Computed properties of BeMgCdSSe2 (Pmm2)

This crystal was built from BeZn2SSe2 (Imm2; itself made from ZnSe by substitution) by replacing Zn by Mg, then making a 1 + 1 superlattice of Mg and Cd (100) planes ({100} on the underlying tetragonal axes).

We optimised the atoms and lattice with plane-wave HSE06 in VASP, keeping the symmetry. We then ran G0W0@HSE06 (VASP) on the result. For comparison we relaxed it with r2SCAN (VASP).

Computing times, on virtual CPUs of a shared Intel Xeon server
Method | k-points | One run
HSE06 (VASP) | 4×4×1 | 4.6 min on 6 CPUs
r2SCAN (VASP) | 7×7×2 | 3.4 min on 2 CPUs
mBJ (VASP) | 7×7×2 | 6.8 min on 1 CPU
CAM-B3LYP (VASP) | 4×4×1 | 3.8 min on 6 CPUs
G0W0@HSE06 (VASP) | 3×3×1 | 22 min on 16 CPUs
evGW0@PBEsol (VASP) | 3×3×1 | 12 min on 16 CPUs
One run is the wall time to compute the 12-atom cell from scratch, at fixed geometry with those k-points, plus any analysis of its bands, orbitals and charges, which differs between methods. Semilocal runs correct the energies, forces and stresses of HSE06 (VASP) for a coarse k-mesh, and a single run's time leaves them out.

The G0W0@HSE06 gap is rough, as its basis and k-mesh aren't fully converged. The formation energy's elemental references include the S8 molecule. The HSE06 k-mesh is coarse, which can put its gap about 0.05 eV off.

The crystal is orthorhombic (Pmm2). Its primitive cell in POSCAR format:
BeMgCdSSe2
1.0
0 0 -3.9033
0 -3.9586 0
-17.5115 0 0
Be S Cd Mg Se
2 2 2 2 4
Direct
0 0 0.672
0.5 0.5 0.1712
0 0.5 0.2314
0.5 0 0.7332
0 0 0.0048
0 0 0.3218
0.5 0.5 0.5115
0.5 0.5 0.8156
0 0.5 0.9072
0.5 0 0.4216
0 0.5 0.6046
0.5 0 0.105

Property | Method and value
Band gap (eV) | HSE06 gives 2.73, G0W0@HSE06 gives 3.24, r2SCAN gives 2.27
Formation energy (eV/atom) | HSE06 gives −0.987, r2SCAN gives −1.027
Volume per atom (Å³) | HSE06 gives 22.55, r2SCAN gives 22.60
Harmonic-mean electron mass (m_e) | HSE06 gives 0.211, r2SCAN gives 0.217

In HSE06 the gap is direct in this ordered cell; the valence edge is mainly Se p. The self-consistent evGW0@PBEsol in the program VASP gives a band gap of 2.90 eV. CAM-B3LYP typically makes a semiconductor's gap 2.5 eV too wide. The hybrid CAM-B3LYP in the program VASP disagrees on the band gap, giving 5.46 eV.

At 0 K, the machine-learned potential PET-OMat-S finds no imaginary vibration in a supercell of 48 atoms.